Relaxed structures: USb

One point defect at a time was put into USb: U-on-Sb antisite; U vacancy; Sb interstitial. The perfect cell has 32 atoms. In each cell the atoms and the lattice relaxed.

A neutral U-on-Sb antisite in USb (Fm-3m), 32-atom cell, spin-polarized, relaxed in PBEsol:
{"group": "Im-3m", "cell": {"a": 12.068}, "sites": [["Sb", "6b", 0, 0, 0.5], ["Sb", "24h", 0, 0.249, 0.249], ["U", "2a", 0, 0, 0], ["U", "8c", 0.25, 0.25, 0.25], ["U", "12d", 0, 0.25, 0.5], ["U", "12e", 0, 0, 0.2097]]}

A neutral U vacancy in USb (Fm-3m), 32-atom cell, spin-polarized, relaxed in PBEsol:
{"group": "Im-3m", "cell": {"a": 12.143}, "sites": [["Sb", "8c", 0.25, 0.25, 0.25], ["Sb", "12d", 0, 0.25, 0.5], ["Sb", "12e", 0, 0, 0.2417], ["U", "6b", 0, 0, 0.5], ["U", "24h", 0, 0.2489, 0.2489]]}

A neutral Sb interstitial in USb (Fm-3m), 32-atom cell, spin-polarized, relaxed in PBEsol:
{"group": "I-43m", "cell": {"a": 12.33}, "sites": [["Sb", "2a", 0, 0, 0], ["Sb", "8c", 0.1358, 0.1358, 0.1358], ["Sb", "24g", 0.1211, 0.3744, 0.3744], ["U", "8c", 0.135, 0.135, 0.865], ["U", "24g", 0.1231, 0.376, 0.624]]}
